Al7N2P5 (I-4m2)

Al7N2P5 was built from Ga7N2P5 (I-4m2; itself made from GaP by substitution) by replacing Ga by Al.

How was it computed?
Structure relaxed by r2SCAN in the program VASP. Also run on that structure: the hybrid HSE06 (VASP). Relaxed separately: PBEsol (VASP).

Computing times, on virtual CPUs of a shared Intel Xeon server
Method | k-points | One run
r2SCAN (VASP) | 7×7×7 | 4 min on 2 CPUs
PBEsol (VASP) | 7×7×7 | 3.6 min on 1 CPU
LAK (VASP) | 7×7×7 | 8.4 min on 8 CPUs
HSE06 (VASP) | 4×4×4 | 5 min on 16 CPUs
One run is the wall time to compute the 14-atom cell from scratch, at fixed geometry with those k-points, plus any analysis of its bands, orbitals and charges, which differs between methods.

The formation energy's elemental references include orthorhombic P. Optical values are for the mean permittivity over polarisations, from direct transitions, broadened by 0.1 eV or more, and lack excitons, local fields and phonons. They have a k-mesh of their own (10×10×10), which can leave them a few per cent off. For HSE06 they come from the transitions of r2SCAN, all moved by the difference between the direct gaps, which can jump by a few tenths of an eV where that gap changes its k-point or its bands. The onset of absorption is not the band gap. In tests on known crystals, it was typically 23% too low in PBEsol and 8% too low in r2SCAN, but 9% too high with the hybrid HSE06. In tests on transparent crystals, the index at 589 nm was typically 11% too high in PBEsol and 6% too high in r2SCAN, and 3 or 4% off with the hybrid HSE06.

Where are the atoms?
The crystal is tetragonal (I-4m2). Its primitive cell in extended XYZ format, in Å:
14
Lattice="0 -3.6654 0 0 0 3.6654 -17.6851 -1.8327 -1.8327" pbc="T T T"
N -3.704 -1.833 0
N -13.981 -1.833 0
P -5.986 -3.665 1.833
P -8.843 -1.833 0
P -11.699 -3.665 1.833
P -16.263 -3.665 1.833
P -1.422 -3.665 1.833
Al 0 0 0
Al -2.846 -1.833 1.833
Al -4.562 -3.665 0
Al -7.407 -1.833 1.833
Al -10.278 -3.665 0
Al -13.123 -1.833 1.833
Al -14.839 -3.665 0

What does the calculation predict?
Property | r2SCAN | HSE06 | PBEsol
Band gap (eV) | 1.40 | 1.77 | 0.95
Formation energy (eV/atom) | −0.788 | n/a | −0.643
Volume per atom (Å³) | 16.97 | n/a | 16.94
Onset of strong absorption (10 per μm), in eV | 3.12 | 3.41 | 2.54
Reflectance at 589 nm (%) | 25.1 | 23.8 | 29.9

In r2SCAN the gap is direct; the valence edge is mainly P p. The tight-binding model GFN1-xTB disagrees on the volume per atom, giving 18.74 Å³.

What is known of its stability?
At 0 K, the machine-learned potential PET-OMat-S finds no imaginary vibration in a supercell of 56 atoms.